Sr2PdPtAu2Al4 (Amm2)

This crystal was derived from CaPtAuAl2 (I4mm) by replacing 50% of the Pt by Pd in an ordered pattern, then replacing Ca by Sr.

Structure relaxed by r2SCAN in our DFT code. Relaxed separately: PBEsol (our DFT code) and the machine-learned potential PET-OMat-S.

Computing times, on virtual CPUs of a shared Intel Xeon server
Method | k-points | One run
r2SCAN (our DFT code) | 5×6×6 | 2 min on 1 CPU
PBEsol (our DFT code) | 5×6×6 | 67 s on 1 CPU
mTASK (VASP) | 5×6×6 | not given
r2SCAN+SOC (our DFT code) | 5×6×6 | 2.3 min on 2 CPUs
HSE03+SOC (our DFT code) | 5×6×6 | 5.4 min on 16 CPUs
HSE06 (our DFT code) | 5×6×6 | 1.7 min on 6 CPUs
PET-OMat-S | n/a | under 1 s on 1 CPU
One run is the wall time to compute the 10-atom cell from scratch, at fixed geometry with those k-points, plus any analysis of its bands, orbitals and charges, which differs between methods.

The density of states is a broadened average over interpolated bands, and can be 20% or more from the value at the Fermi level itself.

The crystal is orthorhombic (Amm2). Its primitive cell in JSON:
{"lattice_angstrom": [[-4.2695, 4.2695, 0.0], [-4.2721, -4.2721, 0.0], [2.1361, 2.1361, 5.6975]], "species": ["Al", "Al", "Al", "Al", "Sr", "Sr", "Pd", "Pt", "Au", "Au"], "fractional": [[0.7492, 0.5031, 0.5123], [0.2508, 0.0092, 0.5123], [0.7492, 0.0092, 0.5123], [0.2508, 0.5031, 0.5123], [0.0, 0.0016, 0.0032], [0.5, 0.5035, 0.007], [0.0, 0.374, 0.7479], [0.5, 0.8678, 0.7357], [0.5, 0.1207, 0.2414], [0.0, 0.6264, 0.2528]]}

At 0 K, PET-OMat-S finds no imaginary vibration in a supercell of 80 atoms.

Property | Method and value
Formation energy (eV/atom) | r2SCAN gives −0.814, PBEsol gives −0.753, PET-OMat-S gives −0.765
Volume per atom (Å³) | r2SCAN gives 20.78, PBEsol gives 20.36, PET-OMat-S gives 21.21
Bulk modulus (GPa) | PET-OMat-S gives 71
Density of states at E_F (states/eV per atom) | r2SCAN gives 0.49, PBEsol gives 0.52

It has no band gap in r2SCAN. It has none in HSE03+SOC or HSE06 either.